Relaxed structures: In7N2PAs4

The amount of Sn in In7N2PAs4 was varied, by putting it in place of one In atom (site 1 of 7) in cells of 28 and 14 atoms. In each cell the atoms and the lattice relaxed.

In7N2PAs4 (Imm2), relaxed in r2SCAN+D3(BJ):
{"group": "Imm2", "cell": {"a": 4.074, "b": 4.075, "c": 39.574}, "sites": [["As", "2a", 0, 0, 0.0022], ["As", "2a", 0, 0, 0.1339], ["As", "2a", 0, 0, 0.2954], ["As", "2a", 0, 0, 0.7147], ["In", "2b", 0, 0.5, 0.0935], ["In", "2b", 0, 0.5, 0.2553], ["In", "2b", 0, 0.5, 0.3867], ["In", "2b", 0, 0.5, 0.5425], ["In", "2b", 0, 0.5, 0.6741], ["In", "2b", 0, 0.5, 0.8359], ["In", "2b", 0, 0.5, 0.962], ["N", "2a", 0, 0, 0.5681], ["N", "2a", 0, 0, 0.8613], ["P", "2a", 0, 0, 0.4243]]}

In7N2PAs4 (Imm2), relaxed in HSE12:
{"group": "Imm2", "cell": {"a": 4.077, "b": 4.077, "c": 39.531}, "sites": [["As", "2b", 0, 0.5, 0.0022], ["As", "2b", 0, 0.5, 0.1339], ["As", "2b", 0, 0.5, 0.2954], ["As", "2b", 0, 0.5, 0.7147], ["In", "2a", 0, 0, 0.0938], ["In", "2a", 0, 0, 0.2552], ["In", "2a", 0, 0, 0.3867], ["In", "2a", 0, 0, 0.5425], ["In", "2a", 0, 0, 0.6742], ["In", "2a", 0, 0, 0.8356], ["In", "2a", 0, 0, 0.962], ["N", "2b", 0, 0.5, 0.5681], ["N", "2b", 0, 0.5, 0.8613], ["P", "2b", 0, 0.5, 0.4243]]}

In7N2PAs4 (Imm2), relaxed in HSE06:
{"group": "Imm2", "cell": {"a": 4.079, "b": 4.087, "c": 39.803}, "sites": [["As", "2a", 0, 0, 0.0022], ["As", "2a", 0, 0, 0.1339], ["As", "2a", 0, 0, 0.2953], ["As", "2a", 0, 0, 0.7146], ["In", "2b", 0, 0.5, 0.0937], ["In", "2b", 0, 0.5, 0.2553], ["In", "2b", 0, 0.5, 0.3868], ["In", "2b", 0, 0.5, 0.5424], ["In", "2b", 0, 0.5, 0.6742], ["In", "2b", 0, 0.5, 0.8358], ["In", "2b", 0, 0.5, 0.9621], ["N", "2a", 0, 0, 0.5681], ["N", "2a", 0, 0, 0.8613], ["P", "2a", 0, 0, 0.4243]]}

Sn substituting for In (site 1 of 7) in In7N2PAs4 (Imm2), 7.14% Sn, spin-polarized, relaxed in r2SCAN:
28
Lattice="4.0807 4.1087 0 -4.0807 4.1087 0 -2.0403 2.0544 19.9547" pbc="T T T"
In 0 2.054 1.534
In 0 6.163 1.535
P -2.04 2.059 3.032
P -2.041 6.158 3.032
In -2.04 4.109 4.543
In 2.04 4.109 4.535
N 0.002 4.109 5.542
N -0.002 8.217 5.542
In 0 2.054 6.558
In 0 6.163 6.561
As -2.038 2.055 8.17
As -2.042 6.162 8.17
In -2.04 4.109 9.762
In 2.04 4.109 9.76
As 0.001 4.123 11.384
As -0.001 8.203 11.384
In -4.081 6.163 12.963
In 0 6.163 13.014
As -2.018 2.054 14.603
As -2.063 6.163 14.603
In -2.04 4.109 16.2
In -2.04 8.217 16.2
N 0 4.174 17.262
N 0 8.152 17.262
In -4.081 6.163 18.19
Sn 0 6.163 18.24
As -2.03 2.054 19.871
As -2.05 6.163 19.871

Sn substituting for In (site 1 of 7) in In7N2PAs4 (Imm2), 7.14% Sn, spin-polarized, relaxed in PBEsol:
28
Lattice="4.0719 4.0901 0 -4.0719 4.0901 0 -2.036 2.0451 19.8684" pbc="T T T"
In 0 2.045 1.53
In 0 6.135 1.531
P -2.036 2.05 3.013
P -2.036 6.131 3.013
In -2.036 4.09 4.524
In 2.036 4.09 4.517
N 0.001 4.091 5.513
N -0.001 8.18 5.513
In 0 2.045 6.522
In 0 6.135 6.527
As -2.033 2.046 8.129
As -2.039 6.134 8.129
In -2.036 4.09 9.72
In 2.036 4.09 9.717
As 0.001 4.11 11.336
As -0.001 8.16 11.336
In -4.072 6.135 12.905
In 0 6.135 12.973
As -2.007 2.045 14.546
As -2.065 6.135 14.546
In -2.036 4.09 16.14
In -2.036 8.18 16.14
N 0 4.162 17.185
N 0 8.108 17.185
In -4.072 6.135 18.099
Sn 0 6.135 18.174
As -6.086 6.135 19.782
As -2.057 6.135 19.782

Sn substituting for In (site 1 of 7) in In7N2PAs4 (Imm2), 7.14% Sn, spin-polarized, relaxed in r2SCAN+D3(BJ):
28
Lattice="4.0635 4.093 0 -4.0635 4.093 0 -2.0318 2.0465 19.8459" pbc="T T T"
In 0 2.046 1.526
In 0 6.139 1.526
P -2.032 2.051 3.017
P -2.032 6.135 3.017
In -2.032 4.093 4.52
In 2.032 4.093 4.512
N 0.002 4.093 5.511
N -0.002 8.185 5.511
In 0 2.046 6.517
In 0 6.139 6.521
As -2.03 2.047 8.123
As -2.034 6.139 8.123
In -2.032 4.093 9.707
In 2.032 4.093 9.705
As 0.001 4.108 11.322
As -0.001 8.17 11.322
In -4.064 6.139 12.891
In 0 6.139 12.946
As -2.008 2.047 14.526
As -2.056 6.139 14.526
In -2.032 4.093 16.115
In -2.032 8.186 16.115
N 0 4.157 17.169
N 0 8.122 17.169
In -4.064 6.139 18.086
Sn 0 6.139 18.141
As -2.02 2.046 19.763
As -2.044 6.14 19.763

Sn substituting for In (site 1 of 7) in In7N2PAs4 (Imm2), 14.3% Sn, relaxed in r2SCAN:
14
Lattice="-4.059 0 0 0 4.1608 0 -2.0295 -2.0804 -19.8871" pbc="T T T"
In -2.029 0 -18.348
P -4.059 0 -16.835
In -4.059 2.08 -15.361
N -2.029 2.08 -14.354
In -2.029 0 -13.358
As -4.059 0 -11.741
In -4.059 2.08 -10.175
As -2.029 2.08 -8.546
In -2.029 0 -6.965
As -4.059 0 -5.339
In -4.059 2.08 -3.756
N -2.029 2.08 -2.642
Sn -2.029 0 -1.79
As -4.059 0 -0.055

Sn substituting for In (site 1 of 7) in In7N2PAs4 (Imm2), 14.3% Sn, relaxed in PBEsol:
14
Lattice="-4.0556 0 0 0 4.1396 0 -2.0278 -2.0698 -19.7881" pbc="T T T"
In -2.028 0 -18.254
P -4.056 0 -16.76
In -4.056 2.07 -15.28
N -2.028 2.07 -14.289
In -2.028 0 -13.298
As -4.056 0 -11.689
In -4.056 2.07 -10.124
As -2.028 2.07 -8.501
In -2.028 0 -6.921
As -4.056 0 -5.303
In -4.056 2.07 -3.726
N -2.028 2.07 -2.634
Sn -2.028 0 -1.78
As -4.056 0 -0.064

Sn substituting for In (site 1 of 7) in In7N2PAs4 (Imm2), 14.3% Sn, relaxed in r2SCAN+D3(BJ):
14
Lattice="-4.0412 0 0 0 4.1466 0 -2.0206 -2.0733 -19.7725" pbc="T T T"
In -2.021 0 -18.243
P -4.041 0 -16.736
In -4.041 2.073 -15.271
N -2.021 2.073 -14.272
In -2.021 0 -13.286
As -4.041 0 -11.676
In -4.041 2.073 -10.119
As -2.021 2.073 -8.496
In -2.021 0 -6.924
As -4.041 0 -5.305
In -4.041 2.073 -3.731
N -2.021 2.073 -2.624
Sn -2.021 0 -1.783
As -4.041 0 -0.055

Sn substituting for In (site 1 of 7) in In7N2PAs4 (Imm2), 14.3% Sn, relaxed in HSE06:
14
Lattice="-4.0539 0 0 0 4.1534 0 -2.027 -2.0767 -19.8696" pbc="T T T"
In -2.027 0 -18.334
P -4.054 0 -16.822
In -4.054 2.077 -15.349
N -2.027 2.077 -14.344
In -2.027 0 -13.347
As -4.054 0 -11.732
In -4.054 2.077 -10.165
As -2.027 2.077 -8.538
In -2.027 0 -6.955
As -4.054 0 -5.331
In -4.054 2.077 -3.745
N -2.027 2.077 -2.637
Sn -2.027 0 -1.793
As -4.054 0 -0.06
